Relaxed structures: Ba3Zr2O7

In Ba3Zr2O7, one O atom in 14 (site 1 of 3) was replaced by Cl or As. All runs used one cell of 24 atoms, in which the atoms and the lattice relaxed.

Cl substituting for O (site 1 of 3) in Ba3Zr2O7 (I4/mmm), 1 in 14, relaxed in PBEsol (VASP):
24
Lattice="4.4166 4.1936 0 4.4043 -4.1806 0 -2.2083 -2.0968 -10.757" pbc="T T T"
O 2.199 -4.184 -8.882
Zr 4.174 -4.174 -8.671
O -0.003 -2.094 -8.736
Zr 4.641 0 -8.671
Cl 2.205 0.003 -8.612
O 4.407 -2.087 -8.538
O 4.05 -4.233 -6.564
Ba 2.203 -2.238 -6.64
Ba 6.612 -1.936 -6.64
O 4.765 0.059 -6.564
O 2.235 -1.837 -4.159
O 2.176 1.844 -4.159
Ba 0.1 0.01 -3.959
Ba 4.31 -0.004 -3.959
O 6.616 0.01 -2.247
Zr 2.193 -2.094 -2.102
O 4.407 -2.087 -2.066
Zr 2.217 2.101 -2.102
O 4.414 2.1 -2.1
O 2.205 0.003 -1.9
Ba 4.393 -4.147 -0.144
Ba 4.422 -0.027 -0.144
O 6.613 -1.933 -0.006
O 6.618 1.952 -0.006

As substituting for O (site 1 of 3) in Ba3Zr2O7 (I4/mmm), 1 in 14, spin-polarized, relaxed in PBEsol (VASP):
24
Lattice="4.5066 4.1328 -0.0375 4.5369 -4.1641 -0.0125 -2.1931 -2.0337 -10.8662" pbc="T T T"
O 2.332 -3.568 -8.86
Zr 4.308 -4.099 -8.752
O -0.32 -2.009 -8.77
O 4.962 -2.028 -8.757
As 2.317 -0.165 -8.806
Zr 4.873 0.035 -8.765
O 4.132 -4.098 -6.658
Ba 6.852 -1.986 -6.719
O 5.066 0.04 -6.668
Ba 2.384 -2.203 -6.566
O 2.316 1.819 -4.169
O 1.873 -2.02 -4.11
Ba 0.156 -0.054 -3.994
Ba 4.59 0.091 -4.048
O 4.408 -2.11 -2.368
O 6.632 -0.045 -2.222
Zr 2.379 -2.103 -2.101
Zr 2.33 2.045 -2.11
O 2.164 -0.039 -2.001
O 4.372 2.077 -1.976
Ba 4.569 -0.14 -0.264
O 6.392 -2.063 -0.072
Ba 0.063 0.03 -0.082
O 2.594 -2.138 -0.032
